Relaxed structures: InP

In InP, one In atom in 16 was replaced by Cd, Sn or Bi. All runs used one cell of 32 atoms, in which the atoms and the lattice relaxed.

Cd substituting for In in InP (Fm-3m), 1 in 16, relaxed in r2SCAN (VASP):
{"group": "Im-3m", "cell": {"a": 10.986}, "sites": [["Cd", "2a", 0, 0, 0], ["In", "6b", 0, 0, 0.5], ["In", "24h", 0, 0.2498, 0.2498], ["P", "8c", 0.25, 0.25, 0.25], ["P", "12d", 0, 0.25, 0.5], ["P", "12e", 0, 0, 0.2533]]}

Cd substituting for In in InP (Fm-3m), 1 in 16, relaxed in PBE (VASP):
{"group": "Im-3m", "cell": {"a": 11.068}, "sites": [["Cd", "2a", 0, 0, 0], ["In", "6b", 0, 0, 0.5], ["In", "24h", 0, 0.2499, 0.2499], ["P", "8c", 0.25, 0.25, 0.25], ["P", "12d", 0, 0.25, 0.5], ["P", "12e", 0, 0, 0.2532]]}

Sn substituting for In in InP (Fm-3m), 1 in 16, relaxed in r2SCAN (VASP):
{"group": "Im-3m", "cell": {"a": 10.992}, "sites": [["In", "6b", 0, 0, 0.5], ["In", "24h", 0, 0.2501, 0.2501], ["P", "8c", 0.25, 0.25, 0.25], ["P", "12d", 0, 0.25, 0.5], ["P", "12e", 0, 0, 0.2474], ["Sn", "2a", 0, 0, 0]]}

Sn substituting for In in InP (Fm-3m), 1 in 16, relaxed in PBE (VASP):
{"group": "Im-3m", "cell": {"a": 11.082}, "sites": [["In", "6b", 0, 0, 0.5], ["In", "24h", 0, 0.25, 0.25], ["P", "8c", 0.25, 0.25, 0.25], ["P", "12d", 0, 0.25, 0.5], ["P", "12e", 0, 0, 0.2487], ["Sn", "2a", 0, 0, 0]]}

Bi substituting for In in InP (Fm-3m), 1 in 16, relaxed in r2SCAN (VASP):
{"group": "Im-3m", "cell": {"a": 11.029}, "sites": [["Bi", "2a", 0, 0, 0], ["In", "6b", 0, 0, 0.5], ["In", "24h", 0, 0.2506, 0.2506], ["P", "8c", 0.25, 0.25, 0.25], ["P", "12d", 0, 0.25, 0.5], ["P", "12e", 0, 0, 0.2555]]}

Bi substituting for In in InP (Fm-3m), 1 in 16, relaxed in PBE (VASP):
{"group": "Im-3m", "cell": {"a": 11.113}, "sites": [["Bi", "2a", 0, 0, 0], ["In", "6b", 0, 0, 0.5], ["In", "24h", 0, 0.2506, 0.2506], ["P", "8c", 0.25, 0.25, 0.25], ["P", "12d", 0, 0.25, 0.5], ["P", "12e", 0, 0, 0.2555]]}
